Relaxed structures: Ca2AuGa

Films of Ca2AuGa with (110) faces were cut to different thicknesses. Each has the bulk's composition, and bare surfaces. The in-plane lattice was held at the bulk's, and all atoms relaxed.

Ca2AuGa (Fm-3m), relaxed in PBEsol:
{"group": "Fm-3m", "cell": {"a": 7.179}, "sites": [["Au", "4a", 0, 0, 0], ["Ca", "8c", 0.25, 0.25, 0.25], ["Ga", "4b", 0, 0, 0.5]]}

The (110) surface of Ca2AuGa (Fm-3m), 5.1 Å film, relaxed in r2SCAN:
8
Lattice="5.1277 0 0 0 7.2517 0 0 0 15.5383" pbc="T T F"
Ca 0 1.842 6.346
Ca 0 5.41 6.346
Ga 2.564 0 6.713
Au 2.564 3.626 6.965
Au 0 0 8.573
Ga 0 3.626 8.825
Ca 2.564 1.784 9.193
Ca 2.564 5.468 9.193

The (110) surface of Ca2AuGa (Fm-3m), 5.1 Å film, relaxed in PBEsol:
8
Lattice="5.0766 0 0 0 7.1794 0 0 0 15.5383" pbc="T T F"
Ca 0 1.824 6.323
Ca 0 5.356 6.323
Ga 2.538 0 6.786
Au 2.538 3.59 7.001
Au 0 0 8.538
Ga 0 3.59 8.752
Ca 2.538 1.766 9.215
Ca 2.538 5.413 9.215

The (110) surface of Ca2AuGa (Fm-3m), 7.6 Å film, relaxed in r2SCAN:
12
Lattice="5.1277 0 0 0 7.2517 0 0 0 18.0766" pbc="T T F"
Ga 2.564 0 6.435
Ca 0 1.814 6.445
Ca 0 5.438 6.445
Au 2.564 3.626 6.783
Au 0 0 9.038
Ca 2.564 1.767 9.038
Ga 0 3.626 9.038
Ca 2.564 5.484 9.038
Au 2.564 3.626 11.293
Ga 2.564 0 11.641
Ca 0 1.814 11.632
Ca 0 5.438 11.632

The (110) surface of Ca2AuGa (Fm-3m), 7.6 Å film, relaxed in PBEsol:
12
Lattice="5.0766 0 0 0 7.1794 0 0 0 18.0766" pbc="T T F"
Ga 2.538 0 6.493
Ca 0 1.801 6.454
Ca 0 5.379 6.454
Au 2.538 3.59 6.809
Au 0 0 9.038
Ca 2.538 1.749 9.038
Ga 0 3.59 9.038
Ca 2.538 5.431 9.038
Au 2.538 3.59 11.268
Ga 2.538 0 11.583
Ca 0 1.801 11.623
Ca 0 5.379 11.623

The (110) surface of Ca2AuGa (Fm-3m), 10.2 Å film, relaxed in r2SCAN:
16
Lattice="5.1277 0 0 0 7.2517 0 0 0 20.6149" pbc="T T F"
Ca 0 1.798 6.325
Ca 0 5.454 6.325
Ga 2.564 0 6.523
Au 2.564 3.626 6.869
Au 0 0 8.758
Ga 0 3.626 8.769
Ca 2.564 1.772 9.123
Ca 2.564 5.48 9.123
Ca 0 1.854 11.492
Ca 0 5.398 11.492
Ga 2.564 0 11.846
Au 2.564 3.626 11.857
Au 0 0 13.746
Ga 0 3.626 14.092
Ca 2.564 1.828 14.289
Ca 2.564 5.423 14.289

The (110) surface of Ca2AuGa (Fm-3m), 10.2 Å film, relaxed in PBEsol:
16
Lattice="5.0766 0 0 0 7.1794 0 0 0 20.6149" pbc="T T F"
Ca 0 1.787 6.334
Ca 0 5.392 6.334
Ga 2.538 0 6.61
Au 2.538 3.59 6.91
Au 0 0 8.736
Ga 0 3.59 8.759
Ca 2.538 1.756 9.149
Ca 2.538 5.423 9.149
Ca 0 1.833 11.466
Ca 0 5.346 11.466
Ga 2.538 0 11.856
Au 2.538 3.59 11.879
Au 0 0 13.705
Ga 0 3.59 14.005
Ca 2.538 1.802 14.281
Ca 2.538 5.377 14.281
